Orthorhombic PtRh2Cd from first principles

PtRh2Cd was modelled from IrRh2Zn (Cmmm) by replacing Ir by Pt, then replacing Zn by Cd.

How was it computed?
r2SCAN: meta-GGA DFT (our DFT code), gave the structure
HSE06: hybrid DFT (our DFT code), relaxed for itself
PBEsol: plane-wave DFT (our DFT code), relaxed for itself
PET-MAD-S 1.6: machine-learned potential, relaxed for itself

Computing times, on virtual CPUs of a shared Intel Xeon server
Method | k-points | One run
r2SCAN (our DFT code) | 8×8×14 | 2.8 min on 1 CPU
r2SCAN (GPAW) | 8×8×14 | not given
PBEsol (our DFT code) | 8×8×14 | 1.8 min on 1 CPU
MS-PBEl (VASP) | 8×8×14 | not given
r2SCAN+SOC (our DFT code) | 8×8×14 | 3.2 min on 2 CPUs
HSE06 (our DFT code) | 7×7×11 | 1.8 min on 4 CPUs
HSE03 (our DFT code) | 7×7×11 | 1.7 min on 4 CPUs
PET-MAD-S 1.6 | n/a | under 1 s on 1 CPU
PBEsol+DMFT (w2dynamics) | 16×10×10 | not given
One run is the wall time to compute the 4-atom cell from scratch, at fixed geometry with those k-points, plus any analysis of its bands, orbitals and charges, which differs between methods. DMFT's k-points and times are for primitive cells, which can have fewer atoms, and one run covers its bands and all the iterations of its loop.

HSE06 tends to make a metal's bands too wide and its moments too large, so a GGA is often nearer to measurement. The density of states is a broadened average over interpolated bands, and can be 20% or more from the value at the Fermi level itself.

Where are the atoms?
data_PtRh2Cd
_symmetry_space_group_name_H-M 'Cmmm'
_symmetry_Int_Tables_number 65
_cell_length_a 5.646
_cell_length_b 7.772
_cell_length_c 2.78
_cell_angle_alpha 90
_cell_angle_beta 90
_cell_angle_gamma 90
loop_
_atom_site_label
_atom_site_fract_x
_atom_site_fract_y
_atom_site_fract_z
Cd1 0 0 0.5
Rh1 0.25 0.25 0
Pt1 0 0.5 0.5

What does the calculation predict?
Property | r2SCAN | HSE06 | PBEsol | PET-MAD-S 1.6
Formation energy (eV/atom) | −0.059 | −0.090 | −0.021 | −0.103
Volume per atom (Å³) | 15.25 | 15.11 | 14.96 | 15.23
Bulk modulus (GPa) | n/a | n/a | 225 | 199
Density of states at E_F (states/eV per atom) | 0.96 | 0.63 | 1.03 | n/a
Shear modulus (GPa) | n/a | n/a | 87 | 81
Debye temperature from elasticity (K) | n/a | n/a | 335 | 324
Highest phonon at Γ (cm⁻¹) | 234 | 241 | 240 | 240

It has no band gap in r2SCAN, and the states at the Fermi level are mainly Rh d and Pt d. It has none in HSE06 or HSE03 either. Local-orbital vdW-DF2 in the program SIESTA disagrees on the volume per atom, giving 17.40 Å³. Dynamical mean-field theory (PBEsol+DMFT in w2dynamics; U = 4.5 eV and J = 0.67 eV on Rh d) describes the paramagnet at 600 K. Such results depend on U and J. The paramagnet is a Fermi liquid. It has a mass enhancement of 1.2 and no large unscreened d moment.

What is known of its stability?
At 0 K, r2SCAN finds no imaginary vibration at the zone centre.